Relaxed structures: CaPtSi

Films of CaPtSi with (010) faces were cut to different thicknesses. Each has the bulk's composition, and bare surfaces. The in-plane lattice was held at the bulk's, and all atoms relaxed.

CaPtSi (Pnma), relaxed in r2SCAN (our DFT code):
{"group": "Pnma", "cell": {"a": 7.142, "b": 4.361, "c": 7.174}, "sites": [["Ca", "4c", 0.0065, 0.25, 0.8121], ["Pt", "4c", 0.1899, 0.75, 0.5975], ["Si", "4c", 0.173, 0.25, 0.4174]]}

CaPtSi (Pnma), relaxed in PBEsol (our DFT code):
{"group": "Pnma", "cell": {"a": 7.08, "b": 4.339, "c": 7.128}, "sites": [["Ca", "4c", 0.0064, 0.25, 0.8135], ["Pt", "4c", 0.1897, 0.75, 0.5988], ["Si", "4c", 0.1713, 0.25, 0.4186]]}

CaPtSi (Pnma), relaxed in rev-vdW-DF2 (CP2K):
{"group": "Pnma", "cell": {"a": 7.153, "b": 4.377, "c": 7.223}, "sites": [["Ca", "4c", 0.0055, 0.25, 0.8113], ["Pt", "4c", 0.1908, 0.75, 0.596], ["Si", "4c", 0.1747, 0.25, 0.4169]]}

The (010) surface of CaPtSi (Pnma), 4.3 Å film, relaxed in r2SCAN (our DFT code):
12
Lattice="7.1787 0 0 0 7.1434 0 0 0 15.1695" pbc="T T F"
Ca 6.268 0.067 6.204
Ca 4.5 3.639 6.204
Si 2.541 1.188 6.512
Si 1.048 4.76 6.512
Pt 0.685 2.463 7.031
Pt 2.904 6.035 7.031
Pt 4.274 1.109 8.139
Pt 6.494 4.68 8.139
Si 6.131 2.384 8.657
Si 4.637 5.955 8.657
Ca 2.679 3.505 8.965
Ca 0.911 7.076 8.965

The (010) surface of CaPtSi (Pnma), 4.3 Å film, relaxed in PBEsol (our DFT code):
12
Lattice="7.128 0 0 0 7.079 0 0 0 15.1695" pbc="T T F"
Ca 6.178 0.049 6.231
Ca 4.514 3.589 6.231
Si 2.512 1.172 6.479
Si 1.052 4.712 6.479
Pt 0.647 2.427 7.021
Pt 2.917 5.967 7.021
Pt 4.211 1.112 8.148
Pt 6.481 4.652 8.148
Si 6.076 2.367 8.691
Si 4.616 5.907 8.691
Ca 2.614 3.49 8.939
Ca 0.95 7.03 8.939

The (010) surface of CaPtSi (Pnma), 4.3 Å film, relaxed in rev-vdW-DF2 (CP2K):
12
Lattice="7.2246 0 0 0 7.1544 0 0 0 15.1695" pbc="T T F"
Ca 6.266 0.053 6.189
Ca 4.571 3.63 6.189
Si 2.567 1.185 6.45
Si 1.045 4.762 6.45
Pt 0.674 2.446 7.023
Pt 2.939 6.024 7.023
Pt 4.286 1.131 8.146
Pt 6.551 4.708 8.146
Si 6.179 2.392 8.72
Si 4.658 5.969 8.72
Ca 2.653 3.524 8.981
Ca 0.959 7.102 8.981

The (010) surface of CaPtSi (Pnma), 6.5 Å film, relaxed in r2SCAN (our DFT code):
18
Lattice="7.1787 0 0 0 7.1434 0 0 0 17.3389" pbc="T T F"
Ca 5.946 0.105 6.3
Ca 4.822 3.677 6.3
Si 3.007 1.104 6.581
Si 0.582 4.676 6.581
Pt 0.869 2.279 6.683
Pt 2.72 5.851 6.683
Pt 4.469 1.307 8.669
Si 6.583 2.428 8.669
Ca 2.424 3.489 8.669
Pt 6.299 4.879 8.669
Si 4.185 6 8.669
Ca 1.165 7.06 8.669
Pt 0.869 2.279 10.656
Pt 2.72 5.851 10.656
Si 3.007 1.104 10.758
Si 0.582 4.676 10.758
Ca 5.946 0.105 11.039
Ca 4.822 3.677 11.039

The (010) surface of CaPtSi (Pnma), 6.5 Å film, relaxed in PBEsol (our DFT code):
18
Lattice="7.128 0 0 0 7.079 0 0 0 17.3389" pbc="T T F"
Ca 5.908 0.104 6.312
Ca 4.784 3.644 6.312
Si 2.997 1.094 6.596
Si 0.567 4.633 6.596
Pt 0.867 2.249 6.681
Pt 2.697 5.789 6.681
Pt 4.437 1.303 8.669
Si 6.55 2.413 8.669
Ca 2.406 3.461 8.669
Pt 6.255 4.843 8.669
Si 4.142 5.952 8.669
Ca 1.158 7.001 8.669
Si 2.997 1.094 10.743
Pt 0.867 2.249 10.658
Si 0.567 4.633 10.743
Pt 2.697 5.789 10.658
Ca 5.908 0.104 11.027
Ca 4.784 3.644 11.027

The (010) surface of CaPtSi (Pnma), 6.5 Å film, relaxed in rev-vdW-DF2 (CP2K):
18
Lattice="7.2246 0 0 0 7.1544 0 0 0 17.3389" pbc="T T F"
Ca 5.97 0.095 6.26
Ca 4.867 3.672 6.26
Si 3.011 1.13 6.538
Si 0.601 4.707 6.538
Pt 0.842 2.279 6.666
Pt 2.771 5.856 6.666
Pt 4.466 1.301 8.669
Si 6.6 2.412 8.669
Ca 2.431 3.502 8.669
Pt 6.371 4.879 8.669
Si 4.237 5.989 8.669
Ca 1.182 7.079 8.669
Pt 0.842 2.279 10.673
Pt 2.771 5.856 10.673
Si 3.011 1.13 10.801
Si 0.601 4.707 10.801
Ca 5.97 0.095 11.079
Ca 4.867 3.672 11.079

The (010) surface of CaPtSi (Pnma), 8.7 Å film, relaxed in r2SCAN (our DFT code):
24
Lattice="7.1787 0 0 0 7.1434 0 0 0 19.5084" pbc="T T F"
Ca 5.967 0.193 6.321
Ca 4.801 3.765 6.321
Si 2.816 1.337 6.478
Si 0.773 4.909 6.478
Pt 0.742 2.515 6.726
Pt 2.847 6.086 6.726
Pt 4.275 1.303 8.529
Pt 6.493 4.875 8.529
Si 6.496 2.352 8.636
Si 4.272 5.924 8.636
Ca 2.298 3.565 8.774
Ca 1.291 7.136 8.774
Ca 5.888 0.007 10.734
Ca 4.88 3.579 10.734
Si 2.906 1.22 10.873
Si 0.683 4.791 10.873
Pt 0.685 2.268 10.98
Pt 2.904 5.84 10.98
Pt 4.331 1.057 12.782
Pt 6.437 4.629 12.782
Si 6.405 2.235 13.031
Si 4.363 5.807 13.031
Ca 2.378 3.378 13.187
Ca 1.212 6.95 13.187

The (010) surface of CaPtSi (Pnma), 8.7 Å film, relaxed in PBEsol (our DFT code):
24
Lattice="7.128 0 0 0 7.079 0 0 0 19.5084" pbc="T T F"
Ca 5.906 0.196 6.351
Ca 4.786 3.735 6.351
Si 2.81 1.329 6.497
Si 0.754 4.869 6.497
Pt 0.729 2.483 6.734
Pt 2.835 6.022 6.734
Pt 4.239 1.297 8.564
Pt 6.453 4.836 8.564
Si 6.463 2.334 8.669
Si 4.229 5.873 8.669
Ca 2.289 3.535 8.764
Ca 1.275 7.075 8.764
Ca 5.853 0.004 10.745
Ca 4.839 3.544 10.745
Si 2.899 1.206 10.84
Si 0.665 4.745 10.84
Pt 0.675 2.243 10.944
Pt 2.889 5.782 10.944
Pt 4.293 1.057 12.775
Pt 6.399 4.596 12.775
Si 6.374 2.21 13.011
Si 4.318 5.75 13.011
Ca 2.342 3.344 13.158
Ca 1.222 6.883 13.158

The (010) surface of CaPtSi (Pnma), 8.7 Å film, relaxed in rev-vdW-DF2 (CP2K):
24
Lattice="7.2246 0 0 0 7.1544 0 0 0 19.5084" pbc="T T F"
Ca 5.986 0.173 6.291
Ca 4.851 3.75 6.291
Si 2.86 1.319 6.441
Si 0.752 4.896 6.441
Pt 0.741 2.474 6.699
Pt 2.871 6.051 6.699
Pt 4.301 1.319 8.556
Pt 6.536 4.896 8.556
Si 6.549 2.355 8.652
Si 4.288 5.932 8.652
Ca 2.315 3.573 8.752
Ca 1.298 7.15 8.752
Ca 5.927 0.004 10.756
Ca 4.91 3.581 10.756
Si 2.937 1.222 10.857
Si 0.675 4.8 10.857
Pt 0.689 2.259 10.952
Pt 2.924 5.836 10.952
Pt 4.353 1.103 12.809
Pt 6.484 4.68 12.809
Si 6.473 2.259 13.067
Si 4.364 5.836 13.067
Ca 2.373 3.404 13.218
Ca 1.239 6.981 13.218
